Trigonal BaPdSbO6 from first principles

The starting structure is a calculated one from the Alexandria database (agm005094330).

Method
We optimised the atoms and lattice with plane-wave r2SCAN in our DFT code, keeping the symmetry. For comparison we relaxed it with the hybrid HSE06 (our DFT code) and PBEsol (our DFT code).

Computing times, on virtual CPUs of a shared AMD EPYC server
Method | k-points | One run
r2SCAN (our DFT code) | 7×7×6 | 69 s on 1 CPU
r2SCAN (VASP) | 7×7×6 | not given
PBEsol (our DFT code) | 7×7×6 | 40 s on 1 CPU
LAK (VASP) | 7×7×6 | not given
TM (VASP) | 7×7×6 | not given
HSE12s (our DFT code) | 7×7×6 | 83 s on 6 CPUs
HSE06 (our DFT code) | 7×7×6 | 78 s on 6 CPUs
One run is the wall time to compute the 9-atom cell from scratch, at fixed geometry with those k-points, plus any analysis of its bands, orbitals and charges, which differs between methods.

HSE06 tends to make a metal's bands too wide and its moments too large, so a GGA is often nearer to measurement. The density of states is a broadened average over interpolated bands, and can be 20% or more from the value at the Fermi level itself.

Structure
The crystal is trigonal (P312). Its primitive cell in POSCAR format:
BaPdSbO6
1.0
5.254 0 0
-2.627 4.5501 0
0 0 5.8399
O Pd Sb Ba
6 1 1 1
Direct
0.002 0.3815 0.6912
0.6185 0.6205 0.6912
0.3795 0.998 0.6912
0.6185 0.998 0.3088
0.3795 0.3815 0.3088
0.002 0.6205 0.3088
0.3333 0.6667 0.5
0.6667 0.3333 0.5
0 0 0

Stability
At 0 K, PBEsol finds no imaginary vibration at the zone centre, though the hybrid HSE12s in our DFT code finds it unstable, with imaginary vibration at the zone centre (down to 452i cm⁻¹).

Properties
Formation energy (eV/atom): r2SCAN gives −1.473, HSE06 gives −1.232, PBEsol gives −1.407
Volume per atom (Å³): r2SCAN gives 15.51, HSE06 gives 15.39, PBEsol gives 15.32
Bulk modulus (GPa): r2SCAN gives 95, PBEsol gives 93
Density of states at E_F (states/eV per atom): r2SCAN gives 0.78, HSE06 gives 0.49, PBEsol gives 0.85
Shear modulus (GPa): r2SCAN gives 36, PBEsol gives 35
Debye temperature from elasticity (K): r2SCAN gives 342, PBEsol gives 337

It has no band gap in r2SCAN, and the states at the Fermi level are mainly O p and Pd d. It has none in HSE12s or HSE06 either.